Computed properties of Ti2Nb2Mo5 (Immm)

Ti2Nb2Mo5 was built from Nb4Mo5 (I4/mmm) by replacing 50% of the Nb by Ti in an ordered pattern.

Structure relaxed by r2SCAN in the program VASP. Relaxed separately: PBEsol (Quantum ESPRESSO) and the machine-learned potential PET-MAD-S 1.6.

Computing times, on virtual CPUs of a shared Intel Xeon server
Method | k-points | One run
r2SCAN (VASP) | 10×10×10 | not given
r2SCAN (GPAW) | 10×10×10 | 39 min on 8 CPUs
PBEsol (Quantum ESPRESSO) | 10×10×10 | not given
rMS-RPBEl (VASP) | 10×10×10 | not given
PET-MAD-S 1.6 | n/a | under 1 s on 1 CPU
One run is the wall time to compute the 9-atom cell from scratch, at fixed geometry with those k-points, plus any analysis of its bands, orbitals and charges, which differs between methods.

The density of states is a broadened average over interpolated bands, and can be 20% or more from the value at the Fermi level itself.

Property | Method and value
Formation energy (eV/atom) | r2SCAN gives −0.076, PBEsol gives −0.086, PET-MAD-S 1.6 gives −0.101
Volume per atom (Å³) | r2SCAN gives 16.24, PBEsol gives 15.78, PET-MAD-S 1.6 gives 16.38
Bulk modulus (GPa) | PET-MAD-S 1.6 gives 153
Density of states within 0.4 eV of E_F (states/eV per atom) | r2SCAN gives 0.92, PBEsol gives 0.93

It has no band gap in r2SCAN, and the states at the Fermi level are mainly Mo d, Ti d and Nb d.

At 0 K, PET-MAD-S 1.6 finds no imaginary vibration in a supercell of 18 atoms. Its r2SCAN energy of mixing from Nb4Mo5 and Ti4Mo5 in the I4/mmm structure is +6 meV/atom.

The crystal is orthorhombic (Immm). Its primitive cell in extended XYZ format, in Å:
9
Lattice="0 0 -3.1838 4.7852 -4.7974 -1.5919 -4.7852 -4.7974 1.5919" pbc="T T T"
Nb -1.661 -4.797 -1.592
Nb 1.661 -4.797 -1.592
Ti 0 -6.512 0
Ti 0 -3.083 0
Mo 0 0 0
Mo 3.177 -6.386 -3.184
Mo -3.177 -3.209 0
Mo -3.177 -6.386 0
Mo 3.177 -3.209 -3.184